Relaxed structures: Ga5P4Sb

In Ga5P4Sb, every P atom was replaced by N or As. Each began in the structure of Ga5P4Sb, and the atoms and the lattice relaxed within its symmetry.

Ga5As4Sb (I-4m2), held on the lattice of Ga5P4Sb, relaxed in PBEsol (VASP):
{"group": "I-4m2", "cell": {"a": 3.94, "c": 27.855}, "sites": [["As", "4f", 0, 0.5, 0.1454], ["As", "4f", 0, 0.5, 0.5485], ["Ga", "2a", 0, 0, 0], ["Ga", "4e", 0, 0, 0.1938], ["Ga", "4e", 0, 0, 0.4031], ["Sb", "2d", 0, 0.5, 0.75]]}
